Relaxed structures: MgAg2TeSe4

In MgAg2TeSe4, one Mg atom in 4 was replaced by Li, Cu or In. All runs used one cell of 32 atoms, in which the atoms and the lattice relaxed.

MgAg2TeSe4 (Imma), relaxed in HSE06:
{"group": "Imma", "cell": {"a": 7.922, "b": 8.047, "c": 11.245}, "sites": [["Ag", "4a", 0, 0, 0], ["Ag", "4c", 0.25, 0.25, 0.25], ["Mg", "4d", 0.25, 0.25, 0.75], ["Se", "8h", 0, 0.0131, 0.7488], ["Se", "8i", 0.2489, 0.25, 0.5053], ["Te", "4b", 0, 0, 0.5]]}

Li substituting for Mg in MgAg2TeSe4 (Imma), 1 in 4, relaxed in r2SCAN:
{"group": "P2/m", "cell": {"a": 7.917, "b": 7.973, "c": 11.303, "beta": 90.22}, "sites": [["Ag", "1a", 0, 0, 0], ["Ag", "1d", 0.5, 0, 0], ["Ag", "1f", 0, 0.5, 0.5], ["Ag", "1h", 0.5, 0.5, 0.5], ["Ag", "4o", 0.249, 0.2506, 0.2502], ["Li", "1b", 0, 0.5, 0], ["Mg", "1c", 0, 0, 0.5], ["Mg", "1e", 0.5, 0.5, 0], ["Mg", "1g", 0.5, 0, 0.5], ["Se", "2m", 0.0047, 0, 0.2569], ["Se", "2m", 0.4922, 0, 0.2615], ["Se", "2n", 0.0028, 0.5, 0.2427], ["Se", "2n", 0.4936, 0.5, 0.2424], ["Se", "4o", 0.2496, 0.2408, 0.4994], ["Se", "4o", 0.2583, 0.2502, 0.9997], ["Te", "4o", 0.2501, 0.2506, 0.7513]]}

Li substituting for Mg in MgAg2TeSe4 (Imma), 1 in 4, relaxed in PBEsol:
{"group": "P2/m", "cell": {"a": 7.784, "b": 7.891, "c": 11.177, "beta": 90.09}, "sites": [["Ag", "1a", 0, 0, 0], ["Ag", "1d", 0.5, 0, 0], ["Ag", "1f", 0, 0.5, 0.5], ["Ag", "1h", 0.5, 0.5, 0.5], ["Ag", "4o", 0.2496, 0.2505, 0.25], ["Li", "1b", 0, 0.5, 0], ["Mg", "1c", 0, 0, 0.5], ["Mg", "1e", 0.5, 0.5, 0], ["Mg", "1g", 0.5, 0, 0.5], ["Se", "2m", 0.0109, 0, 0.2561], ["Se", "2m", 0.4878, 0, 0.2604], ["Se", "2n", 0.0098, 0.5, 0.2427], ["Se", "2n", 0.4885, 0.5, 0.2439], ["Se", "4o", 0.2495, 0.2469, 0.4972], ["Se", "4o", 0.2571, 0.2441, 0.0029], ["Te", "4o", 0.2495, 0.2504, 0.7506]]}

Li substituting for Mg in MgAg2TeSe4 (Imma), 1 in 4, relaxed in HSE06:
{"group": "P2/m", "cell": {"a": 7.949, "b": 7.959, "c": 11.255, "beta": 90.3}, "sites": [["Ag", "1a", 0, 0, 0], ["Ag", "1d", 0.5, 0, 0], ["Ag", "1f", 0, 0.5, 0.5], ["Ag", "1h", 0.5, 0.5, 0.5], ["Ag", "4o", 0.2493, 0.2499, 0.2527], ["Li", "1b", 0, 0.5, 0], ["Mg", "1c", 0, 0, 0.5], ["Mg", "1e", 0.5, 0.5, 0], ["Mg", "1g", 0.5, 0, 0.5], ["Se", "2m", 0.003, 0, 0.745], ["Se", "2m", 0.4983, 0, 0.259], ["Se", "2n", 0.0026, 0.5, 0.756], ["Se", "2n", 0.4982, 0.5, 0.2423], ["Se", "4o", 0.2499, 0.238, 0.4999], ["Se", "4o", 0.2552, 0.2568, 0.9961], ["Te", "4o", 0.2502, 0.2514, 0.7548]]}

Cu substituting for Mg in MgAg2TeSe4 (Imma), 1 in 4, relaxed in r2SCAN:
{"group": "P2/m", "cell": {"a": 7.909, "b": 7.959, "c": 11.303, "beta": 90.18}, "sites": [["Ag", "1b", 0, 0.5, 0], ["Ag", "1c", 0, 0, 0.5], ["Ag", "1e", 0.5, 0.5, 0], ["Ag", "1g", 0.5, 0, 0.5], ["Ag", "4o", 0.252, 0.248, 0.2529], ["Cu", "1d", 0.5, 0, 0], ["Mg", "1a", 0, 0, 0], ["Mg", "1f", 0, 0.5, 0.5], ["Mg", "1h", 0.5, 0.5, 0.5], ["Se", "2m", 0.0054, 0, 0.2425], ["Se", "2m", 0.4922, 0, 0.2131], ["Se", "2n", 0.0084, 0.5, 0.2622], ["Se", "2n", 0.4948, 0.5, 0.2552], ["Se", "4o", 0.2417, 0.2486, 0.0007], ["Se", "4o", 0.2545, 0.2558, 0.4996], ["Te", "4o", 0.2495, 0.2503, 0.7526]]}

Cu substituting for Mg in MgAg2TeSe4 (Imma), 1 in 4, relaxed in PBEsol:
{"group": "P2/m", "cell": {"a": 7.79, "b": 7.863, "c": 11.165, "beta": 90.32}, "sites": [["Ag", "1b", 0, 0.5, 0], ["Ag", "1c", 0, 0, 0.5], ["Ag", "1e", 0.5, 0.5, 0], ["Ag", "1g", 0.5, 0, 0.5], ["Ag", "4o", 0.2513, 0.2483, 0.2523], ["Cu", "1d", 0.5, 0, 0], ["Mg", "1a", 0, 0, 0], ["Mg", "1f", 0, 0.5, 0.5], ["Mg", "1h", 0.5, 0.5, 0.5], ["Se", "2m", 0.0101, 0, 0.2443], ["Se", "2m", 0.4864, 0, 0.2129], ["Se", "2n", 0.0132, 0.5, 0.2602], ["Se", "2n", 0.4887, 0.5, 0.2541], ["Se", "4o", 0.2447, 0.2518, 0.0038], ["Se", "4o", 0.2547, 0.2499, 0.497], ["Te", "4o", 0.2503, 0.2501, 0.7524]]}

Cu substituting for Mg in MgAg2TeSe4 (Imma), 1 in 4, relaxed in HSE06:
{"group": "P2/m", "cell": {"a": 7.932, "b": 7.939, "c": 11.313, "beta": 90.26}, "sites": [["Ag", "1b", 0, 0.5, 0], ["Ag", "1c", 0, 0, 0.5], ["Ag", "1e", 0.5, 0.5, 0], ["Ag", "1g", 0.5, 0, 0.5], ["Ag", "4o", 0.2537, 0.247, 0.2559], ["Cu", "1d", 0.5, 0, 0], ["Mg", "1a", 0, 0, 0], ["Mg", "1f", 0, 0.5, 0.5], ["Mg", "1h", 0.5, 0.5, 0.5], ["Se", "2m", 0.0012, 0, 0.2417], ["Se", "2m", 0.4989, 0, 0.2138], ["Se", "2n", 0.0029, 0.5, 0.2628], ["Se", "2n", 0.4985, 0.5, 0.746], ["Se", "4o", 0.2391, 0.2492, 0.9979], ["Se", "4o", 0.2543, 0.2579, 0.5025], ["Te", "4o", 0.2484, 0.2506, 0.7545]]}

In substituting for Mg in MgAg2TeSe4 (Imma), 1 in 4, relaxed in r2SCAN:
{"group": "P2/m", "cell": {"a": 7.934, "b": 8.066, "c": 11.322, "beta": 90.07}, "sites": [["Ag", "1a", 0, 0, 0], ["Ag", "1d", 0.5, 0, 0], ["Ag", "1f", 0, 0.5, 0.5], ["Ag", "1h", 0.5, 0.5, 0.5], ["Ag", "4o", 0.2504, 0.2504, 0.2497], ["In", "1b", 0, 0.5, 0], ["Mg", "1c", 0, 0, 0.5], ["Mg", "1e", 0.5, 0.5, 0], ["Mg", "1g", 0.5, 0, 0.5], ["Se", "2m", 0.0069, 0, 0.2566], ["Se", "2m", 0.4925, 0, 0.2528], ["Se", "2n", 0.008, 0.5, 0.2497], ["Se", "2n", 0.4959, 0.5, 0.2452], ["Se", "4o", 0.2505, 0.2383, 0.5002], ["Se", "4o", 0.2507, 0.2608, 0.003], ["Te", "4o", 0.2504, 0.2488, 0.7455]]}

In substituting for Mg in MgAg2TeSe4 (Imma), 1 in 4, relaxed in PBEsol:
{"group": "P2/m", "cell": {"a": 7.838, "b": 7.969, "c": 11.152, "beta": 90.08}, "sites": [["Ag", "1a", 0, 0, 0], ["Ag", "1d", 0.5, 0, 0], ["Ag", "1f", 0, 0.5, 0.5], ["Ag", "1h", 0.5, 0.5, 0.5], ["Ag", "4o", 0.2503, 0.2502, 0.2503], ["In", "1b", 0, 0.5, 0], ["Mg", "1c", 0, 0, 0.5], ["Mg", "1e", 0.5, 0.5, 0], ["Mg", "1g", 0.5, 0, 0.5], ["Se", "2m", 0.0105, 0, 0.253], ["Se", "2m", 0.4881, 0, 0.2496], ["Se", "2n", 0.0124, 0.5, 0.2518], ["Se", "2n", 0.4909, 0.5, 0.2469], ["Se", "4o", 0.2503, 0.2427, 0.4965], ["Se", "4o", 0.2516, 0.2557, 0.0051], ["Te", "4o", 0.2504, 0.2491, 0.7472]]}

In substituting for Mg in MgAg2TeSe4 (Imma), 1 in 4, relaxed in HSE06:
{"group": "P2/m", "cell": {"a": 7.919, "b": 8.087, "c": 11.321, "beta": 90.02}, "sites": [["Ag", "1a", 0, 0, 0], ["Ag", "1d", 0.5, 0, 0], ["Ag", "1f", 0, 0.5, 0.5], ["Ag", "1h", 0.5, 0.5, 0.5], ["Ag", "4o", 0.2506, 0.2505, 0.2479], ["In", "1b", 0, 0.5, 0], ["Mg", "1c", 0, 0, 0.5], ["Mg", "1e", 0.5, 0.5, 0], ["Mg", "1g", 0.5, 0, 0.5], ["Se", "2m", 0.0023, 0, 0.2575], ["Se", "2m", 0.4985, 0, 0.2535], ["Se", "2n", 0.0018, 0.5, 0.2503], ["Se", "2n", 0.4971, 0.5, 0.7534], ["Se", "4o", 0.2501, 0.2638, 0.0018], ["Se", "4o", 0.2504, 0.2367, 0.5033], ["Te", "4o", 0.2501, 0.2486, 0.7444]]}
